Relaxed structures: ZnGeAs2

In ZnGeAs2, every Zn atom was replaced by Mg, Cd or Pb. Each began in the structure of ZnGeAs2, and the atoms and the lattice relaxed within its symmetry.

ZnGeAs2 (P-4m2), relaxed in PBEsol (VASP):
{"group": "P-4m2", "cell": {"a": 3.983, "c": 5.659}, "sites": [["As", "2g", 0, 0.5, 0.2413], ["Ge", "1c", 0.5, 0.5, 0.5], ["Zn", "1a", 0, 0, 0]]}

ZnGeAs2 (P-4m2), relaxed in PBEsol+D3 (GPAW):
{"group": "P-4m2", "cell": {"a": 3.955, "c": 5.597}, "sites": [["As", "2g", 0, 0.5, 0.2408], ["Ge", "1c", 0.5, 0.5, 0.5], ["Zn", "1a", 0, 0, 0]]}

ZnGeAs2 (P-4m2), relaxed in vdW-DF (SIESTA):
{"group": "P-4m2", "cell": {"a": 4.163, "c": 5.907}, "sites": [["As", "2g", 0, 0.5, 0.2428], ["Ge", "1c", 0.5, 0.5, 0.5], ["Zn", "1a", 0, 0, 0]]}

MgGeAs2 (P-4m2), relaxed in PBEsol (VASP):
{"group": "P-4m2", "cell": {"a": 4.021, "c": 6.096}, "sites": [["As", "2g", 0, 0.5, 0.2639], ["Ge", "1c", 0.5, 0.5, 0.5], ["Mg", "1a", 0, 0, 0]]}

MgGeAs2 (P-4m2), relaxed in PBEsol+D3 (GPAW):
{"group": "P-4m2", "cell": {"a": 3.992, "c": 6.031}, "sites": [["As", "2g", 0, 0.5, 0.2628], ["Ge", "1c", 0.5, 0.5, 0.5], ["Mg", "1a", 0, 0, 0]]}

MgGeAs2 (P-4m2), relaxed in r2SCAN (VASP):
{"group": "P-4m2", "cell": {"a": 4.023, "c": 6.078}, "sites": [["As", "2g", 0, 0.5, 0.2637], ["Ge", "1c", 0.5, 0.5, 0.5], ["Mg", "1a", 0, 0, 0]]}

CdGeAs2 (P-4m2), relaxed in PBEsol (VASP):
{"group": "P-4m2", "cell": {"a": 4.075, "c": 6.075}, "sites": [["As", "2g", 0, 0.5, 0.2649], ["Cd", "1a", 0, 0, 0], ["Ge", "1c", 0.5, 0.5, 0.5]]}

CdGeAs2 (P-4m2), relaxed in PBEsol+D3 (GPAW):
{"group": "P-4m2", "cell": {"a": 4.042, "c": 5.992}, "sites": [["As", "2g", 0, 0.5, 0.2636], ["Cd", "1a", 0, 0, 0], ["Ge", "1c", 0.5, 0.5, 0.5]]}

PbGeAs2 (P-4m2), unstable to distortion according to a learned potential, relaxed in PBEsol+D3 (GPAW):
{"group": "P-4m2", "cell": {"a": 4.022, "c": 6.945}, "sites": [["As", "2g", 0, 0.5, 0.2899], ["Ge", "1c", 0.5, 0.5, 0.5], ["Pb", "1a", 0, 0, 0]]}

PbGeAs2 (P-4m2), unstable to distortion according to a learned potential, relaxed in r2SCAN (VASP):
{"group": "P-4m2", "cell": {"a": 4.096, "c": 6.979}, "sites": [["As", "2g", 0, 0.5, 0.2949], ["Ge", "1c", 0.5, 0.5, 0.5], ["Pb", "1a", 0, 0, 0]]}

PbGeAs2 (P-4m2), unstable to distortion according to a learned potential, relaxed in vdW-DF (SIESTA) (doubtful: it relaxed to a cell whose proportions differ from the given one's by over 8%):
{"group": "P-4m2", "cell": {"a": 4.429, "c": 6.871}, "sites": [["As", "2g", 0, 0.5, 0.2894], ["Ge", "1c", 0.5, 0.5, 0.5], ["Pb", "1a", 0, 0, 0]]}

CdGeAs2 (P-4m2), held on the lattice of ZnGeAs2, relaxed in PBEsol (VASP):
{"group": "P-4m2", "cell": {"a": 3.983, "c": 5.659}, "sites": [["As", "2g", 0, 0.5, 0.2638], ["Cd", "1a", 0, 0, 0], ["Ge", "1c", 0.5, 0.5, 0.5]]}

CdGeAs2 (P-4m2), held on the lattice of ZnGeAs2, relaxed in PBEsol+D3 (GPAW):
{"group": "P-4m2", "cell": {"a": 3.955, "c": 5.596}, "sites": [["As", "2g", 0, 0.5, 0.2627], ["Cd", "1a", 0, 0, 0], ["Ge", "1c", 0.5, 0.5, 0.5]]}

CdGeAs2 (P-4m2), held on the lattice of ZnGeAs2, relaxed in r2SCAN (VASP):
{"group": "P-4m2", "cell": {"a": 3.984, "c": 5.686}, "sites": [["As", "2g", 0, 0.5, 0.2658], ["Cd", "1a", 0, 0, 0], ["Ge", "1c", 0.5, 0.5, 0.5]]}
